Crystal record: TaMo3S6Te2 (Cm)

TaMo3S6Te2 was modelled from TaMo3Se6Te2 (Cm; itself made from MoSe2 by substitution) by replacing Se by S.

Our DFT code relaxed the cell in r2SCAN+D3(BJ), with our DFT code's soft PAW datasets, plane waves to 500 eV, Gaussian smearing of 0.1 eV. That geometry also served for the hybrid HSE06+D3(BJ) (our DFT code) and the hybrid HISS (our DFT code). A copy was also relaxed with rVV10 (our DFT code).

Computing times, on virtual CPUs of a shared AMD EPYC server
Method | k-points | One run
r2SCAN+D3(BJ) (our DFT code) | 9×5×9 | 2.6 min on 2 CPUs
r2SCAN+D3(BJ) (VASP) | 9×5×9 | not given
rVV10 (our DFT code) | 9×5×9 | 3.1 min on 1 CPU
r2SCAN (our DFT code) | 9×5×9 | 2.1 min on 4 CPUs
HSE06+D3(BJ) (our DFT code) | 9×5×9 | 2 min on 16 CPUs
HISS (our DFT code) | 9×5×9 | 2.2 min on 16 CPUs
One run is the wall time to compute the 12-atom cell from scratch, at fixed geometry with those k-points, plus any analysis of its bands, orbitals and charges, which differs between methods.

The formation energy's elemental references include the S8 molecule. HSE06+D3(BJ) tends to make a metal's bands too wide and its moments too large, so a GGA is often nearer to measurement. HISS tends to make a metal's bands too wide and its moments too large, so a GGA is often nearer to measurement. HISS is a doubly range-separated hybrid on PBE, with exact exchange only at middle range. The density of states is a broadened average over interpolated bands, and can be 20% or more from the value at the Fermi level itself.

Property | r2SCAN+D3(BJ) | HSE06+D3(BJ) | rVV10 | HISS
Formation energy (eV/atom) | −0.892 | n/a | −0.785 | n/a
Volume per atom (Å³) | 20.11 | n/a | 20.91 | n/a
Density of states within 0.4 eV of E_F (states/eV per atom) | 0.27 | 0.20 | 0.32 | 0.18

It has no band gap in r2SCAN+D3(BJ), and the states at the Fermi level are mainly Mo d and Ta d. It has none in HSE06+D3(BJ) or HISS either.

The crystal is monoclinic, Cm (No. 8), with a = 26.583 Å, b = 3.245 Å, c = 5.710 Å, β = 101.5°. Its sites are S 2a (0.5608, 0, 0.892), 2a (0.3145, 0, 0.990), 2a (0.6789, 0, 0.005), 2a (0.4324, 0, 0.096), 2a (0.0625, 0, 0.399), 2a (0.8177, 0, 0.488); Mo 2a (0.1207, 0, 0.791), 2a (0.8741, 0, 0.203), 2a (0.3737, 0, 0.717); Te 2a (0.1987, 0, 0.535), 2a (0.9472, 0, 0.610); Ta 2a (0.6189, 0, 0.274).